Crystal record: Hf3TaS2Se4Te2 (P3m1)

This crystal was derived from W3MoS2Se4Te2 (P3m1) by replacing Mo by Ta, then rearranging the S and Te atoms into a pattern of space group P3m1, then replacing W by Hf.

Method
Structure relaxed by r2SCAN+D3(BJ) in the program VASP. Also run on that structure: vdW-DF2 (VASP). Relaxed separately: rev-vdW-DF2 (VASP).

Computing times, on virtual CPUs of a shared Intel Xeon server
Method | k-points | One run
r2SCAN+D3(BJ) (VASP) | 10×10×1 | not given
r2SCAN+D3(BJ) (GPAW) | 10×10×1 | 55 min on 8 CPUs
rev-vdW-DF2 (VASP) | 10×10×1 | not given
vdW-DF2 (VASP) | 10×10×1 | not given
One run is the wall time to compute the 24-atom cell from scratch, at fixed geometry with those k-points, plus any analysis of its bands, orbitals and charges, which differs between methods.

The formation energy's elemental references include the S8 molecule. vdW-DF2 is the second nonlocal van der Waals functional, made for molecules. The density of states is a broadened average over interpolated bands, and can be 20% or more from the value at the Fermi level itself.

Properties
Method | Formation energy (eV/atom) | Volume per atom (Å³) | Density of states within 0.4 eV of E_F (states/eV per atom)
r2SCAN+D3(BJ) | −1.170 | 24.79 | 0.39
rev-vdW-DF2 | −1.029 | 24.49 | 0.53
vdW-DF2 | n/a | n/a | 0.47

It has no band gap in r2SCAN+D3(BJ), and the states at the Fermi level are mainly Ta d and Hf d.

Structure
The crystal is trigonal (P3m1). Its primitive cell in extended XYZ format, in Å:
24
Lattice="3.6152 0 0 -1.8076 3.1308 0 0 0 52.5734" pbc="T T T"
S 0 2.087 1.253
S 0 2.087 23.851
S 0 2.087 10.576
S 0 2.087 36.876
Te 0 2.087 27.258
Te 0 2.087 50.42
Te 0 2.087 13.982
Te 0 2.087 40.282
Se 0 0 4.304
Se 0 0 30.615
Se 0 0 7.524
Se 0 0 33.836
Se 0 0 17.38
Se 0 0 43.679
Se 0 0 20.717
Se 0 0 47.018
Ta 0 2.087 5.914
Ta 0 2.087 32.228
Hf 0 0 52.423
Hf 0 0 25.258
Hf 0 0 11.979
Hf 0 0 38.278
Hf 0 2.087 19.049
Hf 0 2.087 45.348